Relaxed structures: GeBi4Te7

In GeBi4Te7, one Bi atom in 12 (site 2 of 2) was replaced by Si, Ti or Pb. All runs used one cell of 36 atoms, in which the atoms and the lattice relaxed.

Si substituting for Bi (site 2 of 2) in GeBi4Te7 (P-3m1), 1 in 12, relaxed in r2SCAN+rVV10:
{"group": "P31m", "cell": {"a": 7.504, "c": 24.179}, "sites": [["Bi", "1a", 0, 0, 0.9114], ["Bi", "2b", "1/3", "2/3", 0.6521], ["Bi", "2b", "1/3", "2/3", 0.9137], ["Bi", "3c", 0, 0.3272, 0.3484], ["Bi", "3c", 0, 0.3333, 0.0841], ["Ge", "3c", 0, 0.6514, 0.5042], ["Si", "1a", 0, 0, 0.6607], ["Te", "1a", 0, 0, 0.1563], ["Te", "1a", 0, 0, 0.4325], ["Te", "2b", "1/3", "2/3", 0.1565], ["Te", "2b", "1/3", "2/3", 0.4349], ["Te", "3c", 0, 0.3286, 0.5701], ["Te", "3c", 0, 0.3378, 0.8407], ["Te", "3c", 0, 0.6665, 0.2756], ["Te", "3c", 0, 0.6683, 0.9985], ["Te", "3c", 0, 0.6997, 0.72]]}

Si substituting for Bi (site 2 of 2) in GeBi4Te7 (P-3m1), 1 in 12, relaxed in rVV10:
{"group": "P31m", "cell": {"a": 7.671, "c": 24.155}, "sites": [["Bi", "1a", 0, 0, 0.0899], ["Bi", "2b", "1/3", "2/3", 0.0871], ["Bi", "2b", "1/3", "2/3", 0.3444], ["Bi", "3c", 0, 0.6666, 0.9143], ["Bi", "3c", 0, 0.6731, 0.6553], ["Ge", "3c", 0, 0.3493, 0.4962], ["Si", "1a", 0, 0, 0.3344], ["Te", "1a", 0, 0, 0.5703], ["Te", "1a", 0, 0, 0.841], ["Te", "2b", "1/3", "2/3", 0.5678], ["Te", "2b", "1/3", "2/3", 0.8407], ["Te", "3c", 0, 0.3039, 0.275], ["Te", "3c", 0, 0.3314, 0.0012], ["Te", "3c", 0, 0.334, 0.7293], ["Te", "3c", 0, 0.6613, 0.1614], ["Te", "3c", 0, 0.6693, 0.4287]]}

Pb substituting for Bi (site 2 of 2) in GeBi4Te7 (P-3m1), 1 in 12, relaxed in r2SCAN+rVV10:
{"group": "P31m", "cell": {"a": 7.541, "c": 24.193}, "sites": [["Bi", "1a", 0, 0, 0.9148], ["Bi", "2b", "1/3", "2/3", 0.6566], ["Bi", "2b", "1/3", "2/3", 0.9149], ["Bi", "3c", 0, 0.3311, 0.3461], ["Bi", "3c", 0, 0.3332, 0.0854], ["Ge", "3c", 0, 0.6636, 0.501], ["Pb", "1a", 0, 0, 0.6532], ["Te", "1a", 0, 0, 0.1574], ["Te", "1a", 0, 0, 0.4295], ["Te", "2b", "1/3", "2/3", 0.1573], ["Te", "2b", "1/3", "2/3", 0.4311], ["Te", "3c", 0, 0.3324, 0.843], ["Te", "3c", 0, 0.3394, 0.5657], ["Te", "3c", 0, 0.6637, 0.7269], ["Te", "3c", 0, 0.666, 0.0002], ["Te", "3c", 0, 0.6663, 0.2735]]}

Pb substituting for Bi (site 2 of 2) in GeBi4Te7 (P-3m1), 1 in 12, relaxed in rVV10:
{"group": "P31m", "cell": {"a": 7.71, "c": 24.201}, "sites": [["Bi", "1a", 0, 0, 0.0866], ["Bi", "2b", "1/3", "2/3", 0.0862], ["Bi", "2b", "1/3", "2/3", 0.3406], ["Bi", "3c", 0, 0.6667, 0.9135], ["Bi", "3c", 0, 0.6687, 0.6568], ["Ge", "3c", 0, 0.3363, 0.4988], ["Pb", "1a", 0, 0, 0.3435], ["Te", "1a", 0, 0, 0.5721], ["Te", "1a", 0, 0, 0.8406], ["Te", "2b", "1/3", "2/3", 0.5708], ["Te", "2b", "1/3", "2/3", 0.8406], ["Te", "3c", 0, 0.3338, 0.7303], ["Te", "3c", 0, 0.3339, 0.9999], ["Te", "3c", 0, 0.3369, 0.2693], ["Te", "3c", 0, 0.6612, 0.4325], ["Te", "3c", 0, 0.6676, 0.1591]]}
